Relaxed structures: Sn6GeSi9

One point defect at a time was put into Sn6GeSi9: Si vacancy (site 7 of 9); Sn vacancy (site 1 of 6). The perfect cell has 48 atoms. Its lattice was held, and the atoms relaxed.

Sn6GeSi9 (Cm), relaxed in PBEsol:
{"group": "Cm", "cell": {"a": 7.163, "b": 4.136, "c": 27.301, "beta": 95.02}, "sites": [["Ge", "2a", 0.1901, 0, 0.5707], ["Si", "2a", 0.0612, 0.5, 0.6839], ["Si", "2a", 0.09, 0.5, 0.7702], ["Si", "2a", 0.184, 0.5, 0.0518], ["Si", "2a", 0.2127, 0.5, 0.1382], ["Si", "2a", 0.2198, 0, 0.6594], ["Si", "2a", 0.3137, 0, 0.9411], ["Si", "2a", 0.3195, 0.5, 0.4583], ["Si", "2a", 0.3425, 0, 0.0273], ["Si", "2a", 0.3482, 0.5, 0.5445], ["Sn", "2a", 0.0572, 0, 0.1718], ["Sn", "2a", 0.0916, 0, 0.2747], ["Sn", "2a", 0.4345, 0.5, 0.8039], ["Sn", "2a", 0.4408, 0, 0.3219], ["Sn", "2a", 0.4692, 0.5, 0.9073], ["Sn", "2a", 0.475, 0, 0.4248]]}
